Relaxed structures: Ti6CN2O3

One point defect at a time was put into Ti6CN2O3: N vacancy; C-on-N antisite; Ti vacancy (next to 1 C, 2 N and 3 O). The perfect cell has 36 atoms. Its lattice was held, and the atoms relaxed.

Ti6CN2O3 (P-1), relaxed in r2SCAN:
{"group": "P-1", "cell": {"a": 3.014, "b": 6.069, "c": 6.78, "alpha": 76.46, "beta": 77.16, "gamma": 90.0}, "sites": [["C", "1a", 0, 0, 0], ["N", "2i", 0.3338, 0.6675, 0.3326], ["O", "1c", 0, 0.5, 0], ["O", "2i", 0.3333, 0.1681, 0.3335], ["Ti", "2i", 0.1604, 0.0969, 0.6794], ["Ti", "2i", 0.1729, 0.5673, 0.6537], ["Ti", "2i", 0.4951, 0.7636, 0.0101]]}

Ti6CN2O3 (started in P-1), relaxed in PBEsol (doubtful: it relaxed to a cell whose proportions differ from the given one's by over 8%):
{"group": "C2/m", "cell": {"a": 13.132, "b": 2.993, "c": 6.029, "beta": 104.01}, "sites": [["C", "2a", 0, 0, 0], ["N", "4i", 0.1665, 0.5, 0.3325], ["O", "2c", 0, 0, 0.5], ["O", "4i", 0.1664, 0.5, 0.8321], ["Ti", "4i", 0.005, 0.5, 0.2377], ["Ti", "4i", 0.1608, 0, 0.0966], ["Ti", "4i", 0.1727, 0, 0.5679]]}

Ti6CN2O3 (P-1), relaxed in r2SCAN+rVV10:
{"group": "P-1", "cell": {"a": 3.007, "b": 6.054, "c": 6.762, "alpha": 103.53, "beta": 102.85, "gamma": 90.0}, "sites": [["C", "1a", 0, 0, 0], ["N", "2i", 0.3337, 0.6675, 0.6673], ["O", "1c", 0, 0.5, 0], ["O", "2i", 0.3333, 0.168, 0.6666], ["Ti", "2i", 0.1606, 0.0967, 0.321], ["Ti", "2i", 0.1728, 0.5677, 0.3459], ["Ti", "2i", 0.4952, 0.7631, 0.9901]]}

A neutral N vacancy in Ti6CN2O3 (P-1), 36-atom cell, relaxed in r2SCAN:
35
Lattice="1.4668 3.0143 -5.8894 -6.6102 -1.5072 -0.0103 -1.4668 6.0286 5.8894" pbc="T T T"
N -3.438 3.012 -3.937
Ti -1.4 2.944 -3.338
O -5.848 1.533 -2.964
O 0.731 6.027 -2.945
Ti -3.682 4.499 -2.553
Ti -3.633 1.511 -2.469
N -1.717 4.523 -1.977
Ti 0.342 1.506 -1.441
Ti 0.262 4.494 -1.406
Ti 0.267 7.565 -1.403
O -4.159 -0.02 -0.979
O -4.175 3.035 -0.996
O -4.163 6.027 -1.001
Ti -2.034 2.996 -0.561
Ti -1.98 6.03 -0.565
Ti -2.03 0.012 -0.543
C -0.003 0.006 -0.008
C -0.012 3.004 -0.011
C -0.001 6.033 -0.009
Ti -4.634 1.51 0.553
Ti -4.637 4.513 0.562
Ti -4.637 7.544 0.578
O -2.47 1.509 1.006
O -2.46 4.532 0.983
O -2.453 7.52 0.966
Ti -6.925 -0.004 1.351
Ti -6.897 3.003 1.377
Ti -6.912 6.045 1.38
N -4.905 3.01 1.962
N -4.897 6.036 1.956
Ti -2.923 3.017 2.528
Ti -2.87 6.095 2.556
O -7.314 4.502 2.928
Ti -5.142 4.536 3.34
N -3.177 4.523 3.924

A neutral N vacancy in Ti6CN2O3 (P-1), 36-atom cell, relaxed in PBEsol (doubtful: it relaxed to a cell whose proportions differ from the given one's by over 8%):
35
Lattice="1.4629 2.9925 -5.8486 -6.5658 -1.4963 -0.0035 -1.4629 5.9851 5.8486" pbc="T T T"
N -3.407 2.988 -3.903
Ti -1.385 2.993 -3.367
O -5.818 1.512 -2.938
O -5.833 4.484 -2.926
Ti -3.675 1.498 -2.478
Ti -3.657 4.463 -2.52
N -1.7 4.48 -1.952
Ti 0.347 1.495 -1.425
Ti 0.27 4.462 -1.4
Ti 0.27 7.506 -1.401
O -4.136 -0.011 -0.968
O -4.146 3.002 -0.982
O -4.137 5.988 -0.987
Ti -1.974 5.988 -0.568
Ti -2.023 -0.024 -0.513
Ti -2.018 2.988 -0.544
C -0.005 0.005 -0.007
C -0.014 2.981 -0.013
C -6.563 4.493 -0.011
Ti -4.602 1.492 0.553
Ti -4.59 4.49 0.57
Ti -4.595 7.488 0.573
O -2.448 1.513 0.977
O -2.433 4.494 0.98
O -2.423 7.457 0.979
Ti -6.87 0 1.367
Ti -6.859 2.981 1.378
Ti -6.852 5.998 1.392
N -4.858 5.998 1.949
N -4.872 2.988 1.958
Ti -2.894 2.988 2.524
Ti -2.858 6.014 2.515
O -7.279 4.479 2.916
Ti -5.118 4.513 3.329
N -3.161 4.497 3.899

A neutral N vacancy in Ti6CN2O3 (P-1), 36-atom cell, relaxed in r2SCAN+rVV10:
35
Lattice="1.4621 3.0074 -5.8745 -6.593 -1.5037 -0.0112 -1.4621 6.0147 5.8745" pbc="T T T"
N -3.429 3.005 -3.927
Ti -1.395 2.939 -3.333
O -5.83 1.531 -2.956
O 0.73 6.012 -2.936
Ti -3.626 1.508 -2.461
Ti -3.675 4.489 -2.545
N -1.713 4.512 -1.972
Ti 0.337 1.502 -1.442
Ti 0.264 4.484 -1.404
Ti 0.268 7.547 -1.401
O -4.15 -0.021 -0.978
O -4.166 3.028 -0.994
O -4.153 6.014 -0.999
Ti -2.032 2.988 -0.559
Ti -1.979 6.017 -0.563
Ti -2.027 0.013 -0.541
C -0.004 0.006 -0.008
C -0.012 2.996 -0.011
C -0.001 6.019 -0.008
Ti -4.618 1.506 0.548
Ti -4.621 4.503 0.56
Ti -4.622 7.527 0.573
O -2.462 1.505 1.004
O -2.453 4.522 0.981
O -2.447 7.503 0.961
Ti -6.907 -0.004 1.351
Ti -6.881 2.997 1.375
Ti -6.897 6.03 1.38
N -4.892 3.003 1.956
N -4.883 6.023 1.951
Ti -2.912 3.01 2.519
Ti -2.86 6.079 2.546
O -7.293 4.49 2.92
Ti -5.131 4.527 3.334
N -3.168 4.513 3.913

A neutral C-on-N antisite in Ti6CN2O3 (P-1), 36-atom cell, relaxed in r2SCAN:
36
Lattice="1.4668 3.0143 -5.8894 -6.6102 -1.5072 -0.0103 -1.4668 6.0286 5.8894" pbc="T T T"
C 1.467 3.014 -5.888
N -3.43 3.013 -3.934
Ti -1.443 3.006 -3.349
O 0.727 3.024 -2.951
Ti -3.69 4.525 -2.56
Ti -3.693 1.508 -2.536
C -1.714 1.507 -1.965
N -1.713 4.52 -1.964
Ti 0.284 1.505 -1.411
Ti 0.279 4.526 -1.39
Ti 0.281 7.534 -1.389
O -4.154 -0.01 -0.988
O -4.168 3.026 -0.998
O -4.159 6.026 -0.996
Ti -1.987 0.008 -0.57
Ti -1.988 3.007 -0.57
Ti -1.974 6.028 -0.57
C -6.608 1.509 -0.012
C -0.002 6.028 0.001
Ti -4.628 1.511 0.565
Ti -4.639 4.52 0.556
Ti -4.633 7.535 0.57
O -2.448 1.517 0.988
O -2.451 4.521 0.986
O -2.452 7.526 0.984
Ti -6.889 0.003 1.378
Ti -6.887 3.018 1.387
Ti -6.895 6.022 1.383
N -4.898 3.016 1.945
N -4.898 6.028 1.957
Ti -2.928 3.015 2.539
Ti -2.91 6.035 2.541
O -0.735 3.016 2.943
O -7.335 4.511 2.937
Ti -5.153 4.515 3.334
N -3.177 4.523 3.929

A neutral C-on-N antisite in Ti6CN2O3 (P-1), 36-atom cell, relaxed in PBEsol (doubtful: it relaxed to a cell whose proportions differ from the given one's by over 8%):
36
Lattice="1.4629 2.9925 -5.8486 -6.5658 -1.4963 -0.0035 -1.4629 5.9851 5.8486" pbc="T T T"
C -5.102 1.496 -5.851
N -3.402 2.991 -3.904
Ti -1.425 2.99 -3.33
O 0.721 3.002 -2.931
Ti -3.677 1.497 -2.516
Ti -3.667 4.49 -2.533
C -1.703 1.496 -1.95
N -1.701 4.487 -1.948
Ti 0.29 1.495 -1.404
Ti 0.281 4.491 -1.389
Ti 0.282 7.481 -1.388
O -4.127 -0.01 -0.976
O -4.143 3.004 -0.987
O -4.135 5.983 -0.983
Ti -1.981 0.003 -0.559
Ti -1.98 2.99 -0.559
Ti -1.969 5.985 -0.564
C -6.563 1.497 -0.006
C -0.002 5.985 0.001
Ti -4.59 1.499 0.562
Ti -4.599 4.489 0.558
Ti -4.594 7.479 0.569
O -2.427 1.509 0.979
O -2.429 4.489 0.981
O -2.432 7.469 0.981
Ti -6.848 0.003 1.382
Ti -6.845 2.995 1.39
Ti -6.853 5.98 1.389
N -4.865 2.994 1.939
N -4.866 5.985 1.948
Ti -2.902 2.993 2.523
Ti -2.889 5.986 2.519
O -0.733 2.994 2.922
O -7.29 4.479 2.924
Ti -5.127 4.486 3.319
N -3.162 4.49 3.904

A neutral C-on-N antisite in Ti6CN2O3 (P-1), 36-atom cell, relaxed in r2SCAN+rVV10:
36
Lattice="1.4621 3.0074 -5.8745 -6.593 -1.5037 -0.0112 -1.4621 6.0147 5.8745" pbc="T T T"
C 1.462 3.007 -5.873
N -3.421 3.006 -3.925
Ti -1.437 3 -3.344
O 0.725 3.017 -2.944
Ti -3.684 4.515 -2.552
Ti -3.688 1.505 -2.528
C -1.711 1.504 -1.96
N -1.71 4.51 -1.96
Ti 0.286 1.502 -1.409
Ti 0.281 4.515 -1.389
Ti 0.282 7.516 -1.388
O -4.144 -0.01 -0.985
O -4.158 3.019 -0.996
O -4.148 6.013 -0.994
Ti -1.985 0.008 -0.567
Ti -1.986 3.001 -0.567
Ti -1.972 6.015 -0.567
C -6.59 1.505 -0.013
C -0.002 6.014 0.001
Ti -4.612 1.507 0.561
Ti -4.623 4.51 0.552
Ti -4.617 7.517 0.566
O -2.441 1.513 0.985
O -2.444 4.511 0.984
O -2.445 7.509 0.981
Ti -6.873 0.003 1.376
Ti -6.871 3.012 1.385
Ti -6.879 6.008 1.381
N -4.885 3.009 1.94
N -4.885 6.014 1.952
Ti -2.916 3.008 2.53
Ti -2.899 6.021 2.532
O -0.733 3.009 2.935
O -7.315 4.5 2.928
Ti -5.142 4.505 3.327
N -3.168 4.512 3.919

A neutral Ti vacancy (next to 1 C, 2 N and 3 O) in Ti6CN2O3 (P-1), 36-atom cell, relaxed in r2SCAN:
35
Lattice="1.4668 3.0143 -5.8894 -6.6102 -1.5072 -0.0103 -1.4668 6.0286 5.8894" pbc="T T T"
N -3.433 3.049 -3.915
Ti -1.478 2.957 -3.388
O -5.865 1.526 -2.97
Ti -3.693 1.501 -2.636
Ti -3.683 4.601 -2.527
N -1.707 1.499 -1.965
N -1.714 4.517 -1.968
Ti 0.335 1.475 -1.361
Ti 0.282 4.52 -1.402
Ti 0.292 7.572 -1.359
O -4.176 0.107 -1.091
O -4.151 3.013 -1.023
O -4.169 5.928 -1.008
Ti -2.1 -0.011 -0.616
Ti -1.976 3.005 -0.59
Ti -2.001 6.065 -0.527
C -0.039 0.005 -0.01
C 0 3.006 -0.004
C -6.609 4.526 0.002
Ti -4.634 1.473 0.556
Ti -4.638 4.566 0.576
O -2.456 1.514 0.99
O -2.449 4.517 0.995
O -2.347 7.533 1.036
Ti -6.845 -0.048 1.373
Ti -6.882 3.001 1.39
Ti -6.86 6.092 1.376
N -4.892 3.03 1.931
N -4.912 5.973 2.011
Ti -2.95 6.064 2.518
Ti -2.931 3.022 2.556
O -0.735 3.01 2.942
O -7.333 4.504 2.944
Ti -5.176 4.435 3.443
N -3.168 4.533 3.921

A neutral Ti vacancy (next to 1 C, 2 N and 3 O) in Ti6CN2O3 (P-1), 36-atom cell, relaxed in PBEsol (doubtful: it relaxed to a cell whose proportions differ from the given one's by over 8%):
35
Lattice="1.4629 2.9925 -5.8486 -6.5658 -1.4963 -0.0035 -1.4629 5.9851 5.8486" pbc="T T T"
N -3.4 3.013 -3.9
Ti -1.46 2.949 -3.364
O -5.818 1.515 -2.943
O 0.729 5.979 -2.928
Ti -3.67 1.493 -2.605
Ti -3.663 4.553 -2.502
N -1.697 1.489 -1.953
N -1.702 4.487 -1.949
Ti 0.328 1.468 -1.366
Ti 0.28 4.488 -1.398
Ti 0.297 7.515 -1.359
O -4.149 0.096 -1.073
O -4.128 2.991 -1.013
O -4.142 5.895 -0.989
Ti -2.083 -0.013 -0.599
Ti -1.971 2.984 -0.581
Ti -2 6.021 -0.527
C -0.026 0.004 -0.008
C 0 2.984 -0.003
C -6.567 4.494 0.009
Ti -4.594 1.463 0.555
Ti -4.598 4.53 0.577
O -2.433 1.505 0.986
O -2.428 4.482 0.991
O -2.34 7.479 1.024
Ti -6.803 -0.043 1.378
Ti -6.838 2.98 1.394
Ti -6.822 6.042 1.382
N -4.859 3.005 1.93
N -4.877 5.941 1.992
Ti -2.907 3 2.538
Ti -2.928 6.012 2.502
O -7.289 4.475 2.926
Ti -5.15 4.414 3.426
N -3.151 4.498 3.898

A neutral Ti vacancy (next to 1 C, 2 N and 3 O) in Ti6CN2O3 (P-1), 36-atom cell, relaxed in r2SCAN+rVV10:
35
Lattice="1.4621 3.0074 -5.8745 -6.593 -1.5037 -0.0112 -1.4621 6.0147 5.8745" pbc="T T T"
N -3.424 3.038 -3.91
Ti -1.472 2.952 -3.382
O -5.852 1.521 -2.962
O 0.731 6.011 -2.94
Ti -3.685 1.499 -2.627
Ti -3.677 4.588 -2.521
N -1.703 1.495 -1.96
N -1.71 4.507 -1.964
Ti 0.335 1.472 -1.361
Ti 0.281 4.509 -1.401
Ti 0.294 7.555 -1.358
O -4.166 0.103 -1.085
O -4.141 3.006 -1.022
O -4.158 5.919 -1.001
Ti -2.097 -0.013 -0.611
Ti -1.974 2.998 -0.586
Ti -2.001 6.051 -0.525
C -0.035 0.004 -0.009
C 0 2.999 -0.003
C -6.593 4.516 0.001
Ti -4.619 1.469 0.552
Ti -4.622 4.555 0.572
O -2.447 1.511 0.988
O -2.441 4.506 0.991
O -2.346 7.516 1.03
Ti -6.83 -0.047 1.371
Ti -6.865 2.995 1.388
Ti -6.842 6.076 1.375
N -4.878 3.023 1.926
N -4.898 5.962 2.003
Ti -2.921 3.016 2.546
Ti -2.939 6.05 2.508
O -7.315 4.495 2.932
Ti -5.164 4.426 3.437
N -3.158 4.522 3.91
